Relaxed structures from a DFT study of Ru on Hf's site in HfO2 (P21/c)

They can include metastable forms and reference structures, such as a clean host or a free molecule. Learned potentials proposed many of the starting structures, and made any amorphous part.

A periodic cell (Hf23O48Ru, charge -2), relaxed in HSE06:
72
Lattice="5.9776 -5.1817 -5.2301 5.9776 5.1817 -5.2301 3.3847 0 10.4407" pbc="T T T"
O 8.449 0.847 -7.001
Hf 10.219 -0.211 -6.765
Hf 7.304 -2.86 -6.269
Hf 7.296 2.42 -6.299
O 9.021 -1.732 -6.025
O 10.861 1.239 -5.33
O 6.206 3.971 -5.158
O 11.326 -1.265 -5.099
O 6.226 -1.22 -5.105
O 7.999 -3.466 -4.396
O 8.037 1.748 -4.41
Hf 9.687 -2.412 -4.149
Hf 9.789 2.803 -4.146
Hf 6.87 0.231 -3.706
Hf 11.978 0.206 -3.699
O 8.594 -0.846 -3.415
O 5.215 -3.836 -2.685
O 5.304 1.323 -2.737
O 10.402 1.334 -2.724
O 5.815 -1.333 -2.509
O 10.884 -1.337 -2.488
O 5.773 3.781 -2.456
O 2.511 0.85 -1.82
O 7.61 0.869 -1.801
O 12.699 0.859 -1.816
O 7.67 -4.244 -1.668
Hf 4.223 -0.226 -1.546
Hf 9.333 -0.211 -1.521
Hf 14.473 -0.181 -1.527
Hf 6.421 -2.801 -1.102
Hf 6.424 2.362 -1.075
O 3.085 -1.759 -0.835
O 8.156 -1.701 -0.793
O 8.151 3.45 -0.809
O 4.873 1.242 -0.118
O 9.977 1.262 -0.115
O 5.378 -1.255 0.099
O 10.471 -1.246 0.125
O 7.158 -3.428 0.843
O 7.186 1.721 0.815
O 12.281 1.729 0.81
Hf 8.903 -2.381 1.083
Hf 8.904 2.82 1.081
Hf 6.006 0.209 1.53
Hf 11.119 0.222 1.544
O 2.733 -0.89 1.787
O 7.745 -0.856 1.808
O 12.828 -0.866 1.809
Ru 0.974 0.122 1.834
O 7.724 4.317 1.8
O 9.589 -3.877 2.427
O 4.451 1.329 2.49
O 9.55 1.348 2.495
O 10.024 -1.355 2.735
O 5.001 -1.346 2.721
O 10.054 3.851 2.692
O 6.77 0.897 3.403
Hf 3.328 -0.229 3.654
Hf 8.476 -0.218 3.708
Hf 5.587 -2.801 4.143
Hf 5.59 2.381 4.138
O 7.253 -1.664 4.431
O 7.277 3.505 4.421
O 8.958 -3.749 4.898
O 4.04 1.267 5.089
O 9.122 1.282 5.1
O 4.478 -1.25 5.321
O 6.357 1.735 6.015
Hf 8.091 -2.431 6.297
Hf 8.089 2.878 6.29
Hf 5.182 0.22 6.709
O 6.887 -0.881 7.014

A periodic cell (Hf23O48Ru, charge -3, net moment 1 μB), relaxed in HSE06:
72
Lattice="5.9776 -5.1817 -5.2301 5.9776 5.1817 -5.2301 3.3847 0 10.4407" pbc="T T T"
O 8.466 0.829 -7.012
Hf 10.253 -0.214 -6.767
Hf 7.314 -2.863 -6.284
Hf 7.297 2.416 -6.31
O 9.036 -1.735 -6.062
O 10.8 1.264 -5.297
O 6.152 3.841 -5.274
O 11.323 -1.272 -5.122
O 6.239 -1.246 -5.126
O 8.022 -3.397 -4.415
O 8.009 1.787 -4.376
Hf 9.728 -2.382 -4.163
Hf 9.769 2.844 -4.127
Hf 12.044 0.251 -3.776
Hf 6.869 0.209 -3.714
O 8.617 -0.817 -3.452
Ru 7.068 -4.789 -3.159
O 5.314 1.336 -2.75
O 10.389 1.338 -2.722
O 5.224 -3.798 -2.646
O 5.823 -1.331 -2.533
O 10.904 -1.327 -2.523
O 5.794 3.806 -2.484
O 2.518 0.841 -1.831
O 7.576 0.781 -1.769
O 12.684 0.819 -1.813
Hf 4.237 -0.237 -1.563
Hf 9.358 -0.214 -1.547
Hf 14.468 -0.205 -1.542
Hf 6.442 -2.838 -1.058
Hf 6.438 2.368 -1.104
O 7.33 -4.645 -0.883
O 8.224 -1.833 -0.875
O 8.263 3.276 -0.916
O 3.078 -1.752 -0.84
O 4.874 1.239 -0.129
O 9.999 1.243 -0.117
O 5.372 -1.245 0.067
O 10.474 -1.239 0.105
O 12.297 1.736 0.793
O 7.149 1.778 0.824
Hf 8.925 2.801 1.044
O 7.047 -3.181 1.062
Hf 8.898 -2.375 1.093
Hf 5.99 0.212 1.526
Hf 11.145 0.225 1.528
O 2.736 -0.765 1.742
O 7.803 -0.738 1.727
O 7.774 4.349 1.738
O 12.852 -0.861 1.784
O 9.588 -3.871 2.431
O 4.435 1.349 2.5
O 9.567 1.357 2.483
O 10.029 -1.359 2.715
O 4.988 -1.336 2.699
O 10.075 3.85 2.66
O 6.756 0.881 3.402
Hf 3.149 -0.155 3.648
Hf 8.477 -0.213 3.677
Hf 5.579 -2.795 4.099
Hf 5.567 2.379 4.126
O 7.288 -1.7 4.371
O 7.237 3.496 4.393
O 8.998 -3.815 4.933
O 9.123 1.228 5.088
O 4.013 1.278 5.095
O 4.498 -1.256 5.32
O 6.348 1.727 6
Hf 8.112 -2.438 6.277
Hf 8.091 2.866 6.267
Hf 5.176 0.205 6.694
O 6.902 -0.883 6.983

A periodic cell (Hf23O48Ru, charge -4), relaxed in HSE06:
72
Lattice="5.9776 -5.1817 -5.2301 5.9776 5.1817 -5.2301 3.3847 0 10.4407" pbc="T T T"
O 8.46 0.826 -7.023
Hf 10.247 -0.218 -6.768
Hf 7.319 -2.873 -6.302
Hf 7.31 2.415 -6.306
O 9.033 -1.732 -6.073
O 10.816 1.271 -5.33
O 6.152 3.839 -5.252
O 11.319 -1.273 -5.134
O 6.244 -1.241 -5.143
O 8.028 -3.383 -4.438
O 8.022 1.773 -4.388
Hf 9.739 -2.379 -4.162
Hf 12.138 0.279 -3.815
Hf 6.874 0.205 -3.717
O 8.618 -0.818 -3.459
Ru 7.032 -4.764 -3.247
O 5.325 1.346 -2.752
O 5.192 -3.806 -2.674
O 10.386 1.345 -2.731
O 5.832 -1.34 -2.552
O 10.897 -1.34 -2.524
O 5.811 3.841 -2.487
O 2.527 0.838 -1.841
O 7.583 0.781 -1.775
O 12.687 0.796 -1.801
Hf 4.256 -0.251 -1.568
Hf 9.37 -0.224 -1.56
Hf 14.465 -0.223 -1.526
Hf 6.491 -2.956 -1.118
Hf 6.451 2.377 -1.105
O 8.223 -1.861 -0.876
O 3.08 -1.755 -0.854
O 8.265 3.299 -0.92
O 7.37 -4.671 -0.4
O 9.999 1.234 -0.134
O 4.876 1.25 -0.142
O 5.361 -1.224 0.047
O 10.469 -1.242 0.101
O 12.311 1.717 0.771
O 7.153 1.78 0.804
Hf 8.945 2.799 1.038
Hf 8.855 -2.384 1.095
Hf 3.811 -2.317 1.102
O 6.957 -3.025 1.227
Hf 5.979 0.209 1.514
Hf 11.148 0.225 1.506
O 2.696 -0.777 1.708
O 7.838 -0.673 1.703
O 12.845 -0.875 1.787
O 7.776 4.273 1.814
O 9.575 -3.887 2.417
O 4.425 1.352 2.483
O 9.583 1.363 2.476
O 10.019 -1.371 2.703
O 4.971 -1.313 2.689
O 10.089 3.853 2.685
O 6.758 0.888 3.393
Hf 2.964 -0.053 3.612
Hf 8.478 -0.206 3.662
Hf 5.57 -2.784 4.066
Hf 5.55 2.366 4.122
O 7.293 -1.697 4.345
O 7.232 3.486 4.421
O 9.001 -3.808 4.916
O 9.123 1.229 5.082
O 4.025 1.269 5.091
O 4.549 -1.314 5.371
O 6.354 1.709 5.998
Hf 8.117 -2.435 6.263
Hf 8.085 2.858 6.269
Hf 5.17 0.189 6.685
O 6.914 -0.885 6.974

A periodic cell (Hf23O48Ru, charge +4), relaxed in DD-RSH-CAM:
72
Lattice="5.9776 -5.1817 -5.2301 5.9776 5.1817 -5.2301 3.3847 0 10.4407" pbc="T T T"
O 8.579 0.913 -7.103
Hf 10.17 -0.323 -6.728
Hf 7.391 2.315 -6.372
O 8.991 -1.764 -5.935
O 10.857 1.283 -5.436
O 6.205 -1.242 -5.157
O 11.328 -1.272 -5.121
O 6.274 4.18 -4.835
O 8.07 1.734 -4.439
O 7.911 -3.616 -4.31
Hf 9.833 2.697 -4.233
Hf 9.876 -2.359 -4.098
Hf 12.034 0.207 -3.758
Ru 6.87 -4.899 -3.741
Hf 6.899 0.198 -3.711
O 8.578 -0.954 -3.414
O 5.473 -4.005 -2.952
O 10.461 1.288 -2.799
O 5.333 1.306 -2.72
O 5.736 -1.403 -2.541
O 10.947 -1.354 -2.53
O 5.817 3.882 -2.501
O 7.495 -4.394 -1.933
O 7.646 0.852 -1.855
O 12.76 0.93 -1.905
O 2.503 0.918 -1.791
Hf 9.362 -0.215 -1.565
Hf 14.401 -0.18 -1.607
Hf 4.202 -0.193 -1.527
Hf 6.473 -2.717 -1.081
Hf 6.497 2.349 -1.103
O 8.184 -1.732 -0.827
O 8.17 3.477 -0.829
O 3.02 -1.663 -0.731
O 10.017 1.264 -0.167
O 4.87 1.255 -0.097
O 5.386 -1.28 0.086
O 10.479 -1.258 0.078
O 7.24 -3.523 0.686
O 12.353 1.67 0.705
O 7.204 1.694 0.757
Hf 8.906 -2.363 1.058
Hf 8.912 2.776 1.07
Hf 6.008 0.218 1.504
Hf 11.154 0.202 1.463
O 7.689 -0.908 1.816
O 2.315 -0.713 1.767
O 7.737 4.285 1.807
O 12.81 -0.957 1.882
O 9.615 1.309 2.447
O 9.547 -3.824 2.486
O 4.388 1.307 2.499
O 4.723 -1.337 2.661
O 10.037 -1.315 2.682
O 10.019 3.849 2.813
O 6.752 0.905 3.36
Hf 8.467 -0.17 3.652
Hf 3.379 -0.188 3.769
Hf 10.66 -2.74 4.032
Hf 5.557 -2.805 4.096
Hf 5.618 2.391 4.15
O 7.259 -1.665 4.41
O 7.391 3.485 4.488
O 9.221 -3.934 5.12
O 4.039 1.255 5.104
O 9.178 1.333 5.08
O 4.485 -1.257 5.348
O 6.331 1.697 6.02
Hf 7.98 -2.302 6.219
Hf 8.003 2.75 6.355
Hf 5.133 0.208 6.775
O 6.819 -0.89 7.062

A periodic cell (Hf23O48Ru, charge +2, net moment 2 μB), relaxed in DD-RSH-CAM:
72
Lattice="5.9776 -5.1817 -5.2301 5.9776 5.1817 -5.2301 3.3847 0 10.4407" pbc="T T T"
O 8.517 0.899 -7.059
Hf 10.181 -0.242 -6.75
Hf 7.294 -2.794 -6.323
Hf 7.337 2.371 -6.326
O 8.995 -1.743 -5.977
O 10.84 1.288 -5.383
O 6.199 -1.264 -5.109
O 11.306 -1.26 -5.122
O 6.271 4.042 -5.031
O 7.973 -3.589 -4.391
O 8.063 1.711 -4.439
Hf 9.769 2.767 -4.186
Hf 9.789 -2.385 -4.114
Hf 6.877 0.214 -3.698
Hf 12.008 0.206 -3.722
O 8.566 -0.92 -3.405
O 5.392 -3.903 -2.806
O 10.445 1.315 -2.765
O 5.324 1.37 -2.717
O 5.745 -1.333 -2.499
O 10.902 -1.349 -2.516
O 5.846 3.937 -2.537
O 7.57 -4.311 -1.967
O 12.755 0.892 -1.851
O 2.504 0.903 -1.813
O 7.631 0.879 -1.836
Hf 14.438 -0.224 -1.556
Hf 4.206 -0.185 -1.517
Hf 9.337 -0.217 -1.542
Hf 6.437 -2.757 -1.094
Hf 6.469 2.382 -1.092
O 3.049 -1.7 -0.782
O 8.155 -1.724 -0.806
O 8.152 3.499 -0.814
O 4.876 1.266 -0.104
O 10.002 1.261 -0.145
O 5.361 -1.264 0.111
O 10.457 -1.263 0.104
O 7.216 -3.52 0.714
O 7.198 1.706 0.765
O 12.31 1.701 0.763
Hf 8.892 -2.375 1.08
Hf 8.913 2.794 1.073
Hf 6.014 0.219 1.513
Hf 11.129 0.207 1.504
Ru 0.891 0.234 1.558
O 7.696 -0.904 1.824
O 2.405 -0.797 1.758
O 7.723 4.279 1.825
O 12.822 -0.911 1.852
O 9.542 -3.839 2.526
O 4.424 1.318 2.5
O 9.576 1.321 2.474
O 4.785 -1.331 2.693
O 10.031 -1.331 2.722
O 10.025 3.846 2.74
O 6.746 0.876 3.39
Hf 3.361 -0.192 3.719
Hf 8.468 -0.201 3.684
Hf 5.573 -2.811 4.123
Hf 5.595 2.379 4.149
O 7.292 -1.718 4.426
O 7.335 3.46 4.442
O 4.01 1.254 5.106
O 9.149 1.29 5.095
O 9.174 -3.985 5.216
O 4.486 -1.249 5.332
O 6.329 1.721 6.018
Hf 8.001 -2.342 6.297
Hf 8.044 2.82 6.315
Hf 5.143 0.224 6.759
O 6.841 -0.865 7.046

A periodic cell (Hf23O48Ru, charge +1, net moment 3 μB), relaxed in DD-RSH-CAM:
72
Lattice="5.9776 -5.1817 -5.2301 5.9776 5.1817 -5.2301 3.3847 0 10.4407" pbc="T T T"
O 8.499 0.886 -7.044
Hf 10.164 -0.258 -6.739
Hf 7.326 2.385 -6.321
O 8.974 -1.761 -5.963
O 10.842 1.257 -5.386
O 11.287 -1.293 -5.116
O 6.201 -1.22 -5.12
O 6.25 4.109 -5.004
O 7.913 -3.65 -4.371
O 8.055 1.712 -4.432
Hf 9.782 2.746 -4.175
Hf 9.736 -2.423 -4.126
Hf 6.868 0.213 -3.702
Hf 11.998 0.181 -3.728
O 8.555 -0.929 -3.407
O 5.406 -3.933 -2.815
O 10.418 1.292 -2.769
O 5.325 1.362 -2.721
O 5.764 -1.352 -2.508
O 10.885 -1.37 -2.522
O 5.874 3.896 -2.489
O 7.622 -4.357 -1.86
O 12.714 0.876 -1.872
O 2.504 0.882 -1.822
O 7.623 0.854 -1.821
Hf 4.203 -0.214 -1.537
Hf 9.336 -0.23 -1.543
Hf 14.452 -0.161 -1.535
Hf 6.427 -2.784 -1.109
Hf 6.468 2.353 -1.071
O 8.159 -1.752 -0.825
O 3.049 -1.715 -0.775
O 8.164 3.469 -0.795
O 4.875 1.236 -0.109
O 9.995 1.246 -0.136
O 5.367 -1.292 0.102
O 10.46 -1.268 0.101
O 7.196 -3.513 0.73
O 7.195 1.694 0.78
O 12.305 1.684 0.768
Hf 8.892 -2.39 1.061
Hf 8.903 2.797 1.095
Hf 6.009 0.2 1.509
Hf 11.12 0.2 1.51
Ru 0.99 0.115 1.736
O 2.54 -0.885 1.826
O 7.706 -0.906 1.812
O 7.718 4.285 1.815
O 12.825 -0.919 1.865
O 9.579 -3.865 2.425
O 4.423 1.288 2.487
O 9.578 1.319 2.478
O 4.862 -1.361 2.708
O 10.011 -1.347 2.716
O 10.024 3.846 2.75
O 6.758 0.892 3.37
Hf 3.422 -0.238 3.744
Hf 8.462 -0.208 3.687
Hf 5.583 -2.831 4.133
Hf 10.629 -2.835 4.1
Hf 5.611 2.384 4.134
O 7.234 -1.661 4.434
O 7.331 3.49 4.444
O 8.99 -3.765 4.922
O 4.048 1.247 5.081
O 9.141 1.313 5.089
O 4.485 -1.267 5.348
O 6.358 1.719 5.999
Hf 8.054 -2.407 6.257
Hf 8.064 2.839 6.3
Hf 5.184 0.213 6.739
O 6.86 -0.894 7.044

A periodic cell (Hf23O48Ru, net moment 2 μB), relaxed in DD-RSH-CAM:
72
Lattice="5.9776 -5.1817 -5.2301 5.9776 5.1817 -5.2301 3.3847 0 10.4407" pbc="T T T"
O 8.486 0.875 -7.041
Hf 10.179 -0.234 -6.755
Hf 7.267 -2.846 -6.313
Hf 7.306 2.397 -6.311
O 8.991 -1.753 -5.99
O 10.85 1.248 -5.364
O 11.296 -1.287 -5.116
O 6.206 -1.24 -5.113
O 6.243 4.003 -5.084
O 7.955 -3.58 -4.392
O 8.049 1.703 -4.436
Hf 9.759 2.772 -4.161
Hf 9.717 -2.421 -4.137
Hf 6.866 0.21 -3.706
Hf 11.989 0.187 -3.717
O 8.563 -0.911 -3.408
O 5.348 -3.9 -2.762
O 10.416 1.308 -2.754
O 5.322 1.356 -2.729
O 10.878 -1.361 -2.514
O 5.775 -1.347 -2.503
O 5.848 3.875 -2.496
O 12.719 0.871 -1.857
O 7.63 -4.32 -1.845
O 2.507 0.869 -1.826
O 7.62 0.863 -1.823
Hf 4.207 -0.22 -1.54
Hf 9.329 -0.228 -1.539
Hf 14.461 -0.187 -1.533
Hf 6.425 -2.798 -1.103
Hf 6.454 2.363 -1.081
O 3.054 -1.727 -0.794
O 8.153 -1.738 -0.812
O 8.157 3.468 -0.796
O 4.878 1.236 -0.117
O 9.993 1.247 -0.132
O 5.356 -1.281 0.107
O 10.457 -1.266 0.109
O 7.192 -3.502 0.751
O 7.194 1.698 0.781
O 12.297 1.693 0.776
Hf 8.894 -2.393 1.068
Hf 8.902 2.803 1.085
Hf 6.016 0.202 1.511
Hf 11.123 0.202 1.523
Ru 0.984 0.148 1.724
O 2.582 -0.906 1.827
O 7.715 -0.9 1.81
O 12.829 -0.907 1.84
O 7.714 4.285 1.815
O 9.581 -3.868 2.439
O 4.441 1.301 2.484
O 9.568 1.324 2.482
O 4.895 -1.353 2.714
O 10.014 -1.351 2.723
O 10.03 3.844 2.719
O 6.76 0.885 3.378
Hf 3.396 -0.237 3.71
Hf 8.463 -0.218 3.693
Hf 5.587 -2.825 4.132
Hf 5.603 2.378 4.134
O 7.252 -1.683 4.428
O 7.303 3.49 4.434
O 9.015 -3.815 4.969
O 4.036 1.249 5.079
O 9.132 1.281 5.09
O 4.485 -1.266 5.334
O 6.351 1.716 5.998
Hf 8.056 -2.418 6.273
Hf 8.073 2.846 6.289
Hf 5.181 0.211 6.73
O 6.868 -0.893 7.032

A periodic cell (Hf23O48Ru, charge -1, net moment 1 μB), relaxed in DD-RSH-CAM:
72
Lattice="5.9776 -5.1817 -5.2301 5.9776 5.1817 -5.2301 3.3847 0 10.4407" pbc="T T T"
O 8.468 0.876 -7.023
Hf 10.198 -0.209 -6.756
Hf 7.3 -2.846 -6.28
Hf 7.301 2.417 -6.297
O 9.009 -1.724 -6.006
O 10.86 1.254 -5.341
O 11.311 -1.265 -5.106
O 6.21 -1.228 -5.098
O 6.213 3.981 -5.118
O 8.01 -3.505 -4.419
O 8.043 1.731 -4.421
Hf 9.695 -2.414 -4.144
Hf 9.762 2.807 -4.143
Hf 6.872 0.225 -3.698
Hf 11.982 0.203 -3.703
O 8.582 -0.868 -3.403
O 5.287 -3.869 -2.715
O 5.318 1.343 -2.732
O 10.417 1.334 -2.735
O 5.793 -1.337 -2.495
O 10.88 -1.333 -2.49
O 5.797 3.839 -2.481
O 7.652 -4.273 -1.815
O 2.518 0.872 -1.827
O 7.618 0.882 -1.812
O 12.721 0.883 -1.838
Hf 4.219 -0.216 -1.535
Hf 9.329 -0.209 -1.526
Hf 14.465 -0.181 -1.523
Hf 6.436 -2.806 -1.099
Hf 6.443 2.38 -1.076
O 3.063 -1.726 -0.798
O 8.155 -1.711 -0.794
O 8.153 3.482 -0.789
O 4.889 1.249 -0.118
O 9.991 1.264 -0.12
O 5.361 -1.263 0.115
O 10.458 -1.251 0.125
O 7.19 -3.478 0.783
O 7.196 1.713 0.794
O 12.293 1.714 0.793
Hf 8.899 -2.38 1.082
Hf 8.9 2.819 1.087
Hf 6.017 0.215 1.523
Hf 11.122 0.216 1.538
Ru 0.956 0.134 1.741
O 2.65 -0.885 1.83
O 7.722 -0.882 1.821
O 12.823 -0.881 1.83
O 7.714 4.301 1.823
O 9.587 -3.865 2.448
O 4.462 1.327 2.491
O 9.562 1.342 2.492
O 4.935 -1.334 2.733
O 10.015 -1.343 2.737
O 10.036 3.854 2.712
O 6.77 0.899 3.392
Hf 3.375 -0.215 3.69
Hf 8.469 -0.214 3.705
Hf 5.589 -2.806 4.145
Hf 5.598 2.39 4.138
O 7.259 -1.674 4.441
O 7.284 3.506 4.437
O 9.014 -3.802 4.976
O 4.037 1.266 5.089
O 9.132 1.283 5.098
O 4.483 -1.249 5.338
O 6.352 1.725 6.004
Hf 8.071 -2.419 6.297
Hf 8.073 2.863 6.297
Hf 5.184 0.221 6.733
O 6.875 -0.886 7.037

A periodic cell (Hf23O48Ru, charge -2), relaxed in DD-RSH-CAM:
72
Lattice="5.9776 -5.1817 -5.2301 5.9776 5.1817 -5.2301 3.3847 0 10.4407" pbc="T T T"
O 8.455 0.858 -7.016
Hf 10.215 -0.205 -6.767
Hf 7.308 -2.854 -6.271
Hf 7.3 2.422 -6.299
O 9.016 -1.719 -6.015
O 10.871 1.241 -5.331
O 6.189 3.959 -5.163
O 11.317 -1.264 -5.096
O 6.215 -1.22 -5.1
O 8.006 -3.467 -4.411
O 8.044 1.736 -4.422
Hf 9.685 -2.412 -4.151
Hf 9.783 2.801 -4.145
Hf 6.873 0.227 -3.704
Hf 11.982 0.204 -3.698
O 8.588 -0.856 -3.402
O 5.226 -3.833 -2.686
O 5.314 1.32 -2.74
O 10.412 1.332 -2.728
O 5.807 -1.333 -2.502
O 10.875 -1.335 -2.483
O 5.759 3.784 -2.451
O 2.517 0.861 -1.83
O 7.615 0.88 -1.813
O 12.704 0.869 -1.827
O 7.677 -4.241 -1.686
Hf 4.218 -0.225 -1.546
Hf 9.328 -0.209 -1.522
Hf 14.468 -0.179 -1.526
Hf 6.43 -2.802 -1.099
Hf 6.427 2.368 -1.076
O 3.079 -1.751 -0.821
O 8.152 -1.693 -0.781
O 8.146 3.461 -0.797
O 4.883 1.244 -0.121
O 9.987 1.264 -0.119
O 5.368 -1.259 0.104
O 10.46 -1.247 0.128
O 7.165 -3.438 0.833
O 7.192 1.712 0.802
O 12.287 1.719 0.797
Hf 8.899 -2.383 1.083
Hf 8.9 2.818 1.081
Hf 6.01 0.206 1.531
Hf 11.123 0.22 1.542
O 2.733 -0.903 1.81
O 7.738 -0.865 1.82
O 12.823 -0.874 1.819
Ru 0.974 0.115 1.821
O 7.718 4.307 1.812
O 9.597 -3.877 2.425
O 4.461 1.328 2.485
O 9.559 1.345 2.49
O 10.014 -1.351 2.738
O 4.994 -1.345 2.726
O 10.043 3.851 2.695
O 6.775 0.905 3.392
Hf 3.33 -0.225 3.658
Hf 8.471 -0.216 3.707
Hf 5.592 -2.798 4.144
Hf 5.593 2.383 4.139
O 7.248 -1.655 4.443
O 7.268 3.513 4.433
O 8.965 -3.744 4.891
O 4.051 1.269 5.089
O 9.132 1.281 5.097
O 4.471 -1.253 5.326
O 6.361 1.725 6.004
Hf 8.086 -2.434 6.296
Hf 8.084 2.874 6.289
Hf 5.185 0.218 6.712
O 6.88 -0.89 7.028

A periodic cell (Hf23O48Ru, charge -3, net moment 1 μB), relaxed in DD-RSH-CAM:
72
Lattice="5.9776 -5.1817 -5.2301 5.9776 5.1817 -5.2301 3.3847 0 10.4407" pbc="T T T"
O 8.473 0.841 -7.029
Hf 10.254 -0.207 -6.772
Hf 7.317 -2.859 -6.282
Hf 7.298 2.417 -6.311
O 9.033 -1.719 -6.052
O 10.815 1.265 -5.299
O 6.136 3.825 -5.284
O 11.324 -1.268 -5.121
O 6.227 -1.248 -5.12
O 8.034 -3.387 -4.428
O 8.017 1.773 -4.391
Hf 9.731 -2.377 -4.163
Hf 9.767 2.836 -4.127
Hf 12.043 0.251 -3.773
Hf 6.872 0.206 -3.711
O 8.613 -0.825 -3.441
Ru 7.073 -4.799 -3.174
O 5.322 1.327 -2.754
O 10.397 1.336 -2.722
O 5.235 -3.79 -2.643
O 5.815 -1.327 -2.527
O 10.895 -1.323 -2.515
O 5.766 3.79 -2.472
O 7.584 0.795 -1.783
O 12.691 0.828 -1.826
O 2.525 0.852 -1.844
Hf 4.233 -0.237 -1.561
Hf 9.353 -0.214 -1.548
Hf 14.467 -0.206 -1.541
Hf 6.437 -2.83 -1.053
Hf 6.439 2.366 -1.102
O 7.352 -4.621 -0.913
O 8.214 -1.822 -0.863
O 8.255 3.286 -0.903
O 3.071 -1.745 -0.828
O 4.881 1.242 -0.132
O 10.007 1.245 -0.121
O 5.36 -1.246 0.074
O 10.462 -1.239 0.11
O 12.303 1.725 0.78
O 7.157 1.766 0.815
O 7.049 -3.188 1.049
Hf 8.921 2.798 1.045
Hf 8.897 -2.375 1.092
Hf 5.992 0.214 1.529
Hf 11.147 0.223 1.526
O 7.794 -0.751 1.744
O 7.767 4.343 1.746
O 12.847 -0.868 1.792
O 2.747 -0.786 1.765
O 9.594 -3.871 2.426
O 4.441 1.349 2.497
O 9.575 1.354 2.479
O 10.018 -1.355 2.72
O 4.991 -1.34 2.701
O 10.065 3.851 2.66
O 6.761 0.89 3.393
Hf 3.161 -0.164 3.654
Hf 8.473 -0.212 3.68
Hf 5.582 -2.794 4.102
Hf 5.564 2.38 4.127
O 7.281 -1.69 4.386
O 7.223 3.508 4.405
O 8.999 -3.806 4.921
O 9.134 1.224 5.084
O 4.023 1.278 5.095
O 4.489 -1.26 5.322
O 6.353 1.716 5.989
Hf 8.107 -2.442 6.28
Hf 8.088 2.863 6.265
Hf 5.174 0.202 6.696
O 6.892 -0.892 6.999

A periodic cell (Hf23O48Ru, charge -4), relaxed in DD-RSH-CAM:
72
Lattice="5.9776 -5.1817 -5.2301 5.9776 5.1817 -5.2301 3.3847 0 10.4407" pbc="T T T"
O 8.467 0.839 -7.039
Hf 10.244 -0.212 -6.768
Hf 7.321 -2.868 -6.302
Hf 7.309 2.416 -6.306
O 9.026 -1.717 -6.063
O 10.822 1.271 -5.333
O 6.138 3.829 -5.259
O 11.312 -1.273 -5.13
O 6.233 -1.243 -5.135
O 8.037 -3.384 -4.456
O 8.03 1.762 -4.402
Hf 9.737 -2.377 -4.163
Hf 12.138 0.282 -3.825
Hf 6.877 0.203 -3.716
O 8.611 -0.828 -3.446
Ru 7.051 -4.769 -3.257
O 5.332 1.341 -2.756
O 5.214 -3.803 -2.67
O 10.396 1.34 -2.732
O 5.824 -1.337 -2.548
O 10.886 -1.339 -2.515
O 5.792 3.835 -2.475
O 2.532 0.848 -1.854
O 7.589 0.793 -1.788
O 12.694 0.806 -1.821
Hf 4.251 -0.251 -1.566
Hf 9.367 -0.22 -1.56
Hf 14.46 -0.222 -1.527
Hf 6.487 -2.95 -1.105
Hf 6.451 2.378 -1.102
O 8.215 -1.851 -0.863
O 8.259 3.304 -0.91
O 3.072 -1.747 -0.842
O 7.367 -4.67 -0.416
O 10.009 1.236 -0.136
O 4.882 1.253 -0.145
O 5.347 -1.22 0.053
O 10.46 -1.241 0.104
O 12.317 1.705 0.759
O 7.159 1.769 0.793
Hf 8.94 2.797 1.037
Hf 8.857 -2.38 1.098
Hf 3.814 -2.326 1.103
O 6.964 -3.029 1.205
Hf 5.983 0.208 1.518
Hf 11.149 0.223 1.505
O 2.71 -0.795 1.726
O 7.832 -0.683 1.719
O 12.84 -0.881 1.797
O 7.769 4.272 1.816
O 9.583 -3.888 2.411
O 4.434 1.353 2.48
O 9.591 1.36 2.471
O 10.011 -1.365 2.71
O 4.979 -1.32 2.687
O 10.077 3.855 2.688
O 6.763 0.898 3.384
Hf 2.967 -0.059 3.616
Hf 8.474 -0.205 3.665
Hf 5.574 -2.782 4.067
Hf 5.551 2.368 4.123
O 7.288 -1.688 4.36
O 7.22 3.498 4.431
O 9.002 -3.8 4.904
O 9.134 1.228 5.079
O 4.03 1.273 5.088
O 4.543 -1.321 5.38
O 6.359 1.699 5.987
Hf 8.111 -2.441 6.265
Hf 8.081 2.857 6.267
Hf 5.17 0.186 6.685
O 6.906 -0.896 6.99

A periodic cell (Hf23O48Ru, charge +4), relaxed in HSE06:
72
Lattice="5.9776 -5.1817 -5.2301 5.9776 5.1817 -5.2301 3.3847 0 10.4407" pbc="T T T"
O 8.539 0.907 -7.059
Hf 10.16 -0.273 -6.739
Hf 7.356 2.348 -6.342
O 8.998 -1.759 -5.97
O 10.85 1.277 -5.407
O 11.34 -1.266 -5.156
O 6.217 -1.27 -5.135
O 6.3 4.091 -4.983
O 7.963 -3.651 -4.391
O 8.052 1.774 -4.394
Hf 9.845 2.702 -4.224
Hf 9.871 -2.36 -4.121
Hf 12.036 0.204 -3.751
Hf 6.882 0.204 -3.699
O 8.571 -0.953 -3.436
O 5.427 -3.92 -2.847
O 10.456 1.29 -2.783
O 5.326 1.374 -2.703
O 5.867 3.97 -2.564
O 10.949 -1.355 -2.543
O 5.755 -1.343 -2.528
O 7.551 -4.349 -1.982
O 12.758 0.907 -1.878
O 7.639 0.841 -1.834
O 2.49 0.901 -1.756
Hf 9.366 -0.221 -1.561
Hf 14.413 -0.203 -1.597
Hf 4.216 -0.19 -1.517
Hf 6.467 -2.738 -1.106
Hf 6.498 2.351 -1.094
O 8.165 3.491 -0.867
O 8.194 -1.752 -0.847
O 3.047 -1.687 -0.762
O 10.003 1.262 -0.157
O 4.865 1.256 -0.092
O 5.396 -1.273 0.088
O 10.487 -1.258 0.079
O 7.235 -3.522 0.69
O 12.328 1.691 0.743
O 7.204 1.704 0.757
Hf 8.905 -2.365 1.061
Hf 8.926 2.777 1.069
Ru 0.813 0.2 1.511
Hf 6.015 0.215 1.507
Hf 11.137 0.206 1.478
O 2.338 -0.768 1.729
O 7.696 -0.907 1.806
O 7.746 4.285 1.79
O 12.839 -0.921 1.854
O 9.534 -3.826 2.515
O 4.391 1.312 2.501
O 9.591 1.321 2.464
O 4.749 -1.334 2.66
O 10.045 -1.316 2.688
O 10.035 3.847 2.77
O 6.743 0.882 3.382
Hf 8.469 -0.188 3.663
Hf 3.394 -0.181 3.762
Hf 5.567 -2.811 4.106
Hf 10.652 -2.751 4.061
Hf 5.6 2.383 4.137
O 7.283 -1.699 4.406
O 7.372 3.454 4.443
O 4.029 1.253 5.118
O 9.161 1.295 5.096
O 9.178 -3.982 5.196
O 4.496 -1.253 5.34
O 6.319 1.714 6.036
Hf 7.984 -2.312 6.263
Hf 7.998 2.759 6.315
Hf 5.127 0.207 6.778
O 6.835 -0.858 7.05
